Relaxed structures: Mg8SiSn3

The outermost plane of Mg on both faces of a (111) film of Mg8SiSn3 was replaced by Zn, Cd or Hg. The film has 36 atoms in its cell. They relaxed, at the in-plane lattice that an earlier step gave it.

A (111) film of Mg8SiSn3, about 12 Å thick, relaxed in PBEsol:
36
Lattice="9.392 0 0 -4.696 8.1337 0 0 0 22.7199" pbc="T T F"
Mg 4.696 0.136 6.805
Mg 2.466 3.999 6.805
Mg 6.927 3.999 6.805
Mg 0 0 6.89
Sn 0 2.75 7.383
Sn -2.314 6.759 7.383
Sn 2.314 6.759 7.383
Si 4.696 2.711 7.604
Mg 2.381 1.374 8.502
Mg 7.011 1.374 8.502
Mg 4.696 5.385 8.502
Mg 0 5.422 8.571
Mg 4.696 2.711 10.365
Mg 0 2.794 10.376
Mg -2.277 6.737 10.376
Mg 2.277 6.737 10.376
Sn 2.348 1.356 11.36
Sn 7.044 1.356 11.36
Si 0 5.422 11.36
Sn 4.696 5.422 11.36
Mg -2.277 4.108 12.344
Mg 2.277 4.108 12.344
Mg 0 8.051 12.344
Mg 0 0 12.355
Mg 0 5.422 14.149
Mg 2.315 1.337 14.218
Mg 7.077 1.337 14.218
Mg 4.696 5.46 14.218
Si 0 0 15.116
Sn -2.314 4.086 15.337
Sn 2.314 4.086 15.337
Sn 0 8.095 15.337
Mg 4.696 2.711 15.83
Mg 0 2.576 15.915
Mg -2.466 6.846 15.915
Mg 2.466 6.846 15.915

A (111) film of Mg8SiSn3, about 12 Å thick, relaxed in r2SCAN:
36
Lattice="9.392 0 0 -4.696 8.1337 0 0 0 22.7199" pbc="T T F"
Mg 4.696 0.132 6.791
Mg 2.462 4.001 6.791
Mg 6.93 4.001 6.791
Mg 0 0 6.851
Sn 0 2.745 7.379
Sn -2.319 6.761 7.379
Sn 2.319 6.761 7.379
Si 4.696 2.711 7.588
Mg 2.38 1.374 8.49
Mg 7.012 1.374 8.49
Mg 4.696 5.385 8.49
Mg 0 5.422 8.551
Mg 4.696 2.711 10.359
Mg 0 2.791 10.378
Mg -2.279 6.738 10.378
Mg 2.279 6.738 10.378
Sn 2.348 1.356 11.36
Sn 7.044 1.356 11.36
Si 0 5.422 11.36
Sn 4.696 5.422 11.36
Mg -2.279 4.107 12.342
Mg 2.279 4.107 12.342
Mg 0 8.054 12.342
Mg 0 0 12.36
Mg 2.316 1.337 14.229
Mg 7.076 1.337 14.229
Mg 0 5.422 14.169
Mg 4.696 5.46 14.229
Si 0 0 15.131
Sn -2.319 4.084 15.341
Sn 2.319 4.084 15.341
Sn 0 8.1 15.341
Mg 0 2.579 15.929
Mg 4.696 2.711 15.869
Mg -2.462 6.844 15.929
Mg 2.462 6.844 15.929

A (111) film of Mg8SiSn3, about 12 Å thick, with Zn for the outermost Mg, relaxed in PBEsol:
36
Lattice="9.392 0 0 -4.696 8.1337 0 0 0 22.1104" pbc="T T F"
Zn 4.696 0.145 6.915
Zn 2.474 3.994 6.915
Zn 6.918 3.994 6.915
Sn 0 2.752 6.972
Sn -2.313 6.758 6.972
Sn 2.313 6.758 6.972
Zn 0 0 7.061
Si 4.696 2.711 7.282
Mg 2.371 1.369 8.191
Mg 7.021 1.369 8.191
Mg 4.696 5.395 8.191
Mg 0 5.422 8.321
Mg 4.696 2.711 10.047
Mg 0 2.796 10.047
Mg -2.274 6.736 10.047
Mg 2.274 6.736 10.047
Sn 2.348 1.356 11.055
Sn 7.044 1.356 11.055
Si 0 5.422 11.055
Sn 4.696 5.422 11.055
Mg 0 0 12.063
Mg -2.274 4.109 12.063
Mg 2.274 4.109 12.063
Mg 0 8.049 12.063
Mg 0 5.422 13.789
Mg 2.325 1.342 13.919
Mg 7.067 1.342 13.919
Mg 4.696 5.45 13.919
Si 0 0 14.828
Zn 4.696 2.711 15.049
Sn -2.313 4.087 15.138
Sn 2.313 4.087 15.138
Sn 0 8.093 15.138
Zn 0 2.566 15.195
Zn -2.474 6.851 15.195
Zn 2.474 6.851 15.195

A (111) film of Mg8SiSn3, about 12 Å thick, with Zn for the outermost Mg, relaxed in r2SCAN:
36
Lattice="9.392 0 0 -4.696 8.1337 0 0 0 22.1104" pbc="T T F"
Zn 4.696 0.137 6.865
Zn 2.467 3.998 6.865
Zn 6.925 3.998 6.865
Zn 0 0 7.019
Sn 0 2.745 7.003
Sn -2.319 6.761 7.003
Sn 2.319 6.761 7.003
Si 4.696 2.711 7.287
Mg 2.372 1.37 8.178
Mg 7.02 1.37 8.178
Mg 4.696 5.394 8.178
Mg 0 5.422 8.314
Mg 4.696 2.711 10.057
Mg 0 2.79 10.064
Mg -2.28 6.739 10.064
Mg 2.28 6.739 10.064
Sn 2.348 1.356 11.055
Sn 7.044 1.356 11.055
Si 0 5.422 11.055
Sn 4.696 5.422 11.055
Mg -2.28 4.106 12.046
Mg 2.28 4.106 12.046
Mg 0 8.055 12.046
Mg 0 0 12.053
Mg 0 5.422 13.796
Mg 2.324 1.342 13.933
Mg 7.068 1.342 13.933
Mg 4.696 5.451 13.933
Si 0 0 14.824
Zn 4.696 2.711 15.091
Sn -2.319 4.084 15.107
Sn 2.319 4.084 15.107
Sn 0 8.1 15.107
Zn 0 2.574 15.245
Zn -2.467 6.847 15.245
Zn 2.467 6.847 15.245

A (111) film of Mg8SiSn3, about 12 Å thick, with Cd for the outermost Mg, relaxed in PBEsol:
36
Lattice="9.392 0 0 -4.696 8.1337 0 0 0 22.1104" pbc="T T F"
Cd 4.696 0.166 6.63
Cd 2.492 3.984 6.63
Cd 6.901 3.984 6.63
Cd 0 0 6.893
Sn 0 2.779 7.022
Sn -2.29 6.744 7.022
Sn 2.29 6.744 7.022
Si 4.696 2.711 7.323
Mg 2.384 1.377 8.187
Mg 7.008 1.377 8.187
Mg 4.696 5.381 8.187
Mg 0 5.422 8.319
Mg 4.696 2.711 10.072
Mg 0 2.8 10.057
Mg -2.271 6.734 10.057
Mg 2.271 6.734 10.057
Sn 2.348 1.356 11.055
Sn 7.044 1.356 11.055
Si 0 5.422 11.055
Sn 4.696 5.422 11.055
Mg 0 0 12.038
Mg -2.271 4.111 12.053
Mg 2.271 4.111 12.053
Mg 0 8.045 12.053
Mg 0 5.422 13.791
Mg 2.312 1.335 13.923
Mg 7.08 1.335 13.923
Mg 4.696 5.464 13.923
Si 0 0 14.787
Sn -2.29 4.1 15.088
Sn 2.29 4.1 15.088
Sn 0 8.066 15.088
Cd 4.696 2.711 15.217
Cd 0 2.546 15.481
Cd -2.492 6.861 15.481
Cd 2.492 6.861 15.481

A (111) film of Mg8SiSn3, about 12 Å thick, with Cd for the outermost Mg, relaxed in r2SCAN:
36
Lattice="9.392 0 0 -4.696 8.1337 0 0 0 22.1104" pbc="T T F"
Cd 4.696 0.16 6.579
Cd 2.487 3.987 6.579
Cd 6.905 3.987 6.579
Cd 0 0 6.862
Sn 0 2.776 7.054
Sn -2.292 6.746 7.054
Sn 2.292 6.746 7.054
Si 4.696 2.711 7.334
Mg 2.389 1.379 8.171
Mg 7.003 1.379 8.171
Mg 4.696 5.375 8.171
Mg 0 5.422 8.307
Mg 4.696 2.711 10.077
Mg 0 2.796 10.069
Mg -2.275 6.736 10.069
Mg 2.275 6.736 10.069
Sn 2.348 1.356 11.055
Sn 7.044 1.356 11.055
Si 0 5.422 11.055
Sn 4.696 5.422 11.055
Mg 0 0 12.033
Mg -2.275 4.109 12.042
Mg 2.275 4.109 12.042
Mg 0 8.049 12.042
Mg 0 5.422 13.804
Mg 2.307 1.332 13.94
Mg 7.085 1.332 13.94
Mg 4.696 5.47 13.94
Si 0 0 14.777
Sn -2.292 4.099 15.057
Sn 2.292 4.099 15.057
Sn 0 8.069 15.057
Cd 4.696 2.711 15.248
Cd 0 2.551 15.531
Cd -2.487 6.858 15.531
Cd 2.487 6.858 15.531

A (111) film of Mg8SiSn3, about 12 Å thick, with Hg for the outermost Mg, relaxed in PBEsol:
36
Lattice="9.392 0 0 -4.696 8.1337 0 0 0 22.1104" pbc="T T F"
Hg 4.696 0.198 6.784
Hg 2.519 3.968 6.784
Hg 6.873 3.968 6.784
Sn 0 2.792 6.934
Sn -2.278 6.738 6.934
Sn 2.278 6.738 6.934
Hg 0 0 7.076
Si 4.696 2.711 7.344
Mg 2.356 1.36 8.194
Mg 7.036 1.36 8.194
Mg 4.696 5.413 8.194
Mg 0 5.422 8.336
Mg 0 2.808 10.044
Mg -2.264 6.73 10.044
Mg 2.264 6.73 10.044
Mg 4.696 2.711 10.09
Sn 2.348 1.356 11.055
Sn 7.044 1.356 11.055
Si 0 5.422 11.055
Sn 4.696 5.422 11.055
Mg 0 0 12.02
Mg -2.264 4.115 12.066
Mg 2.264 4.115 12.066
Mg 0 8.037 12.066
Mg 0 5.422 13.774
Mg 2.34 1.351 13.917
Mg 7.052 1.351 13.917
Mg 4.696 5.432 13.917
Si 0 0 14.766
Hg 4.696 2.711 15.034
Sn -2.278 4.107 15.177
Sn 2.278 4.107 15.177
Sn 0 8.053 15.177
Hg 0 2.514 15.326
Hg -2.519 6.877 15.326
Hg 2.519 6.877 15.326

A (111) film of Mg8SiSn3, about 12 Å thick, with Hg for the outermost Mg, relaxed in r2SCAN:
36
Lattice="9.392 0 0 -4.696 8.1337 0 0 0 22.1104" pbc="T T F"
Hg 4.696 0.204 6.7
Hg 2.525 3.965 6.7
Hg 6.867 3.965 6.7
Sn 0 2.802 6.974
Sn -2.27 6.733 6.974
Sn 2.27 6.733 6.974
Hg 0 0 7.059
Si 4.696 2.711 7.344
Mg 2.367 1.367 8.163
Mg 7.025 1.367 8.163
Mg 4.696 5.4 8.163
Mg 0 5.422 8.338
Mg 4.696 2.711 10.087
Mg 0 2.804 10.055
Mg -2.268 6.732 10.055
Mg 2.268 6.732 10.055
Sn 2.348 1.356 11.055
Sn 7.044 1.356 11.055
Si 0 5.422 11.055
Sn 4.696 5.422 11.055
Mg 0 0 12.023
Mg -2.268 4.113 12.055
Mg 2.268 4.113 12.055
Mg 0 8.041 12.055
Mg 0 5.422 13.773
Mg 2.329 1.345 13.947
Mg 7.063 1.345 13.947
Mg 4.696 5.445 13.947
Si 0 0 14.767
Hg 4.696 2.711 15.051
Sn -2.27 4.112 15.137
Sn 2.27 4.112 15.137
Sn 0 8.043 15.137
Hg 0 2.507 15.411
Hg -2.525 6.88 15.411
Hg 2.525 6.88 15.411
